Rb2Mn4O9 (P42/m)

The starting structure is that of Cs2V4O9 (P42/m), with V replaced by Mn, and Cs replaced by Rb.

Method
VASP relaxed the atoms and the lattice in PBE+U, with PBE PAW potentials (O, Mn_pv, Rb_sv), a 520 eV cutoff, Gaussian smearing of 0.05 eV, U = 3.9 eV on Mn d and 4×4×2 k-points along the computed cell's own vectors. r2SCAN was run once at that geometry, with no U, from the same starting spins. The spins are collinear and spin–orbit coupling is left out, so no moment has an orbital part. An atom's moment is the part within a sphere round it, so the atoms' moments needn't add up to the cell's. In a test, such moments on V to Ni lay typically 0.2 to 0.4 μB from measured ordered moments. In a test, a search of spin orders like the one below ended with antiparallel spins for three in four known antiferromagnets, and with parallel ones for seven in eight ferromagnets.

Computing times, on virtual CPUs of a shared server
Method | k-points | Work | Runs | Total CPU time
PBE+U (VASP) | 4×4×2 | 1 cell of 30 atoms, relaxed | 6 | 7.8 h
r2SCAN (VASP) | 4×4×2 | 1 cell of 30 atoms, fixed geometry | 1 | 3.8 h
A total includes any relaxation, mostly from another method's geometry, and further runs for band edges, spin states, other properties or references, whose cells and meshes can differ.

The PBE+U formation energy is against the pure elements, each relaxed by the same method but with no U on Mn. It includes the fitted corrections of Wang et al. (2021) that the Materials Project uses: −0.687 eV for each O and −1.668 eV for each Mn. In a test on known compounds, such values lay typically 0.05 eV per atom from measured enthalpies, and over 0.18 in one case of ten. It doesn't show whether the crystal is stable against other compounds.

Structure
The crystal is tetragonal, P42/m (No. 84), with a = 5.836 Å, c = 14.539 Å. These and the sites are of the conventional cell, and the computed one has 30 atoms.

Element | Site | Position | Spin moment in PBE+U (μB) | Spin moment in r2SCAN (μB)
O | 8k | 0.2244, 0.2195, 0.1017 | 0.01 | 0.16
O | 8k | 0.1826, 0.3821, 0.2896 | −0.10 | −0.02
O | 2e | 0, 0, 1/4 | −0.07 | 0.00
Mn | 8k | 0.2959, 0.1339, 0.2091 | 3.02 | 2.74
Rb | 4j | 0.2423, 0.7467, 0 | 0.00 | 0.00

Results
Property | Method and value
Net spin moment of the 30-atom cell | PBE+U gives 24.00 μB, r2SCAN gives 24.00 μB
Formation energy | PBE+U gives −1.636 eV/atom
Volume | PBE+U gives 16.50 Å³ per atom

In PBE+U the state given has parallel spins, and a gap at the computed k-points. Its spins started with sizes of 5 μB on Mn. The crystal was first relaxed from a start with parallel spins, and two other patterns of signs were then tried at that geometry. The first state is the one given. The nearest other had antiparallel spins that cancel, and lay 35 meV per atom of Mn above it. An order that wasn't tried may lie lower. The relaxation kept the symmetry of the atoms and their starting spins. Any distortions of under 0.02 Å were then averaged out.